Trigonal Pt3TeSe3S2 from first principles

Pt3TeSe3S2 was derived from PtSe2 (P-3m1) by replacing 33.3% of the Se by S in an ordered pattern, then replacing 25% of the Se by Te in an ordered pattern.

Structure relaxed by PBEsol in the program VASP.

Computing times, on virtual CPUs of a shared server
Method | k-points | One run
PBEsol (VASP) | 6×6×6 | 2.1 min on 1 CPU
r2SCAN (VASP) | 6×6×6 | 3.1 min on 2 CPUs
One run is the wall time to compute the 9-atom cell from scratch, at fixed geometry with those k-points, plus any analysis of its bands, orbitals and charges, which differs between methods.

The formation energy's elemental references include the S8 molecule.

The crystal is trigonal (R3). Its primitive cell in POSCAR format:
Pt3TeSe3S2
1.0
-3.7351 0 -4.9982
1.8675 3.2347 -4.9982
1.8675 -3.2347 -4.9982
S Te Se Pt
2 1 3 3
Direct
0.4098 0.0765 0.7431
0.0785 0.7452 0.4119
0.7627 0.4294 0.0961
0.9058 0.247 0.5931
0.2597 0.5724 0.9136
0.5803 0.9264 0.2391
0.0105 0.9906 0.0021
0.3239 0.3354 0.3438
0.6688 0.6772 0.6572

Its PBEsol energy of mixing from Pt3Se4S2 and Pt3Te4S2 in the R3 structure is +5 meV/atom.

Formation energy (eV/atom): PBEsol gives −0.394
Volume per atom (Å³): PBEsol gives 20.13

It has no band gap in PBEsol. The machine-learned potential PET-OMat-S has no result, as it relaxes the crystal to another structure.